Relaxed structures: Mg3Ru2

Films of Mg3Ru2 with (001) faces were cut to different thicknesses. Each has the bulk's composition, and bare surfaces. The in-plane lattice was held at the bulk's, and all atoms relaxed.

Mg3Ru2 (P4132), relaxed in PBEsol (VASP):
{"group": "P4_132", "cell": {"a": 6.883}, "sites": [["Mg", "12d", 0.0443, 0.875, 0.7057], ["Ru", "8c", 0.0747, 0.0747, 0.0747]]}

The (001) surface of Mg3Ru2 (P4132), 3.4 Å film, relaxed in PBEsol (VASP):
10
Lattice="6.8824 0 0 0 6.8824 0 0 0 15.8304" pbc="T T F"
Mg 0.19 4.157 6.52
Mg 1.966 6.485 6.806
Ru 4.634 5.54 6.891
Mg 4.435 1.517 7.284
Ru 2.983 4.046 7.648
Ru 6.424 6.277 8.183
Mg 0.994 1.924 8.547
Ru 1.193 4.784 8.939
Mg 5.407 3.838 9.025
Mg 3.632 6.167 9.31

The (001) surface of Mg3Ru2 (P4132), 5.2 Å film, relaxed in PBEsol (VASP):
15
Lattice="6.8824 0 0 0 6.8824 0 0 0 17.5512" pbc="T T F"
Mg 0.213 4.344 6.391
Mg 2.065 6.462 6.859
Ru 4.678 5.538 6.994
Mg 4.393 1.444 7.361
Ru 2.925 4.019 7.642
Mg 0.951 1.97 8.138
Ru 6.431 6.35 8.433
Mg 5.44 3.719 8.776
Ru 1.188 4.711 9.118
Mg 3.691 6.113 9.414
Ru 5.74 1.204 9.909
Mg 3.165 2.672 10.19
Ru 0.376 2.957 10.557
Mg 1.3 0.344 10.692
Mg 6.065 5.375 11.16

The (001) surface of Mg3Ru2 (P4132), 6.9 Å film, relaxed in PBEsol (VASP):
20
Lattice="6.8824 0 0 0 6.8824 0 0 0 19.272" pbc="T T F"
Mg 0.22 4.399 6.407
Ru 4.676 5.558 6.991
Mg 2.057 6.515 6.983
Mg 4.465 1.438 7.319
Ru 2.898 4.028 7.634
Mg 0.81 2.006 8.09
Ru 6.401 6.363 8.457
Mg 5.473 3.737 8.813
Ru 1.165 4.677 9.144
Mg 3.74 6.014 9.396
Mg 3.143 2.573 9.876
Ru 5.718 1.236 10.128
Mg 1.409 0.295 10.459
Ru 0.481 2.922 10.815
Mg 6.072 5.448 11.182
Ru 3.985 0.587 11.638
Mg 2.418 4.879 11.953
Ru 2.207 2.117 12.281
Mg 4.825 3.074 12.289
Mg 6.663 0.958 12.865
